Relaxed structures: AuAg4

The outermost plane of Ag on both faces of a (110) film of AuAg4 was replaced by Cu, Pd or In. The film has 10 atoms in its cell. They relaxed, at the in-plane lattice that an earlier step gave it.

A (110) film of AuAg4, about 9 Å thick ({210} on the underlying cubic axes), relaxed in PBEsol (VASP):
10
Lattice="4.0729 0 0 -2.0365 4.5266 0 0 0 21.1527" pbc="T T F"
Ag 2.036 3.61 6.64
Ag 0 1.823 7.4
Au 2.036 0.037 8.26
Ag 2.036 2.704 9.236
Ag 0 0.89 10.128
Ag 0 3.636 11.025
Ag 2.036 1.823 11.917
Au 2.036 4.489 12.893
Ag 0 2.703 13.753
Ag 2.036 0.916 14.513

A (110) film of AuAg4, about 9 Å thick ({210} on the underlying cubic axes), relaxed in BEEF-vdW (VASP):
10
Lattice="4.0729 0 0 -2.0365 4.5266 0 0 0 21.1527" pbc="T T F"
Ag 2.036 3.52 6.245
Ag 0 1.727 7.13
Au 0 4.471 8.095
Ag 2.036 2.668 9.106
Ag 0 0.885 10.092
Ag 0 3.642 11.06
Ag 2.036 1.859 12.046
Au 0 0.055 13.057
Ag 0 2.799 14.023
Ag 2.036 1.007 14.908

A (110) film of AuAg4, about 9 Å thick ({210} on the underlying cubic axes), with Cu for the outermost Ag, relaxed in PBEsol (VASP):
10
Lattice="4.0729 0 0 -2.0365 4.5266 0 0 0 20.8721" pbc="T T F"
Cu 2.036 3.73 6.814
Ag 0 1.917 7.243
Au 2.036 0.084 8.071
Ag 2.036 2.702 9.121
Ag 0 0.884 9.973
Ag 0 3.643 10.899
Ag 2.036 1.824 11.751
Au 2.036 4.443 12.801
Ag 0 2.61 13.629
Cu 2.036 0.797 14.058

A (110) film of AuAg4, about 9 Å thick ({210} on the underlying cubic axes), with Cu for the outermost Ag, relaxed in BEEF-vdW (VASP):
10
Lattice="4.0729 0 0 -2.0365 4.5266 0 0 0 20.8721" pbc="T T F"
Cu 2.036 3.59 6.485
Ag 0 1.804 6.916
Au 0 4.52 7.897
Ag 2.036 2.67 8.998
Ag 0 0.879 9.936
Ag 0 3.648 10.936
Ag 2.036 1.856 11.874
Au 0 0.007 12.976
Ag 0 2.722 13.956
Cu 2.036 0.936 14.387

A (110) film of AuAg4, about 9 Å thick ({210} on the underlying cubic axes), with Pd for the outermost Ag, relaxed in PBEsol (VASP):
10
Lattice="4.0729 0 0 -2.0365 4.5266 0 0 0 20.8721" pbc="T T F"
Pd 2.036 3.651 6.644
Ag 0 1.85 7.242
Au 2.036 0.061 8.132
Ag 2.036 2.709 9.125
Ag 0 0.888 9.969
Ag 0 3.639 10.904
Ag 2.036 1.818 11.747
Au 2.036 4.465 12.74
Ag 0 2.676 13.63
Pd 2.036 0.876 14.228

A (110) film of AuAg4, about 9 Å thick ({210} on the underlying cubic axes), with Pd for the outermost Ag, relaxed in BEEF-vdW (VASP):
10
Lattice="4.0729 0 0 -2.0365 4.5266 0 0 0 20.8721" pbc="T T F"
Pd 2.036 3.539 6.301
Ag 0 1.742 6.966
Au 0 4.5 7.96
Ag 2.036 2.68 8.994
Ag 0 0.884 9.934
Ag 0 3.642 10.938
Ag 2.036 1.847 11.879
Au 0 0.027 12.912
Ag 0 2.784 13.906
Pd 2.036 0.988 14.571

A (110) film of AuAg4, about 9 Å thick ({210} on the underlying cubic axes), with In for the outermost Ag, relaxed in PBEsol (VASP):
10
Lattice="4.0729 0 0 -2.0365 4.5266 0 0 0 20.8721" pbc="T T F"
In 2.036 3.703 6.302
Ag 0 1.869 7.218
Au 2.036 0.055 8.119
Ag 2.036 2.716 9.093
Ag 0 0.903 9.982
Ag 0 3.623 10.89
Ag 2.036 1.811 11.779
Au 2.036 4.472 12.753
Ag 0 2.658 13.654
In 2.036 0.824 14.57

A (110) film of AuAg4, about 9 Å thick ({210} on the underlying cubic axes), with In for the outermost Ag, relaxed in BEEF-vdW (VASP):
10
Lattice="4.0729 0 0 -2.0365 4.5266 0 0 0 20.8721" pbc="T T F"
In 2.036 3.627 5.746
Ag 0 1.787 6.939
Au 0 4.489 7.918
Ag 2.036 2.672 8.975
Ag 0 0.884 9.939
Ag 0 3.642 10.933
Ag 2.036 1.855 11.897
Au 0 0.038 12.954
Ag 0 2.74 13.933
In 2.036 0.899 15.126
